Computed properties of Li4H3O3I (P21/m)

Li4H3O3I was modelled from Li4H3O3Br (P21/m) by replacing Br by I.

VASP relaxed the cell in PBE, with PBE PAW potentials (H, Li_sv, O, I), a 520 eV cutoff, Gaussian smearing of 0.02 eV. That geometry also served for the hybrid HSE06@PBE (GPAW). A copy was also relaxed with the machine-learned potential MACE-MPA-0.

Computing times, on virtual CPUs of a shared server
Method | k-points | One run
PBE (VASP) | 4×3×3 | not given
LAK (VASP) | 4×3×3 | not given
HSE06@PBE (GPAW) | 2×2×2 | 2.9 min on 4 CPUs
MACE-MPA-0 | n/a | under 1 s on 1 CPU
One run is the wall time to compute the 22-atom cell from scratch, at fixed geometry with those k-points, plus any analysis of its bands, orbitals and charges, which differs between methods.

Spin-orbit coupling is left out of the properties listed below, though the crystal holds I. The formation energy's elemental references include the I2 molecule.

data_Li4H3O3I
_symmetry_space_group_name_H-M 'P21/m'
_symmetry_Int_Tables_number 11
_cell_length_a 5.517
_cell_length_b 7.888
_cell_length_c 6.973
_cell_angle_alpha 90
_cell_angle_beta 93.21
_cell_angle_gamma 90
loop_
_atom_site_label
_atom_site_fract_x
_atom_site_fract_y
_atom_site_fract_z
H1 0.7935 0.0199 0.2178
H2 0.1663 0.75 0.3355
Li1 0.0826 0.25 0.9239
Li2 0.3463 0.5295 0.1194
Li3 0.4121 0.25 0.7129
O1 0.2974 0.0619 0.8627
O2 0.2396 0.75 0.2111
I1 0.1578 0.25 0.3459

At 0 K, PBE finds no imaginary vibration at the zone centre.

Property | Method and value
Band gap (eV) | PBE gives 4.36, HSE06@PBE gives 5.45
Formation energy (eV/atom) | PBE gives −1.557, MACE-MPA-0 gives −1.651
Volume per atom (Å³) | PBE gives 13.77, MACE-MPA-0 gives 14.41
Mean static permittivity | PBE gives 5.1
Bulk modulus (GPa) | PBE gives 19, MACE-MPA-0 gives 19
Harmonic-mean electron mass (m_e) | PBE gives 0.485

In PBE the gap is direct; the valence edge is mainly I p and O p.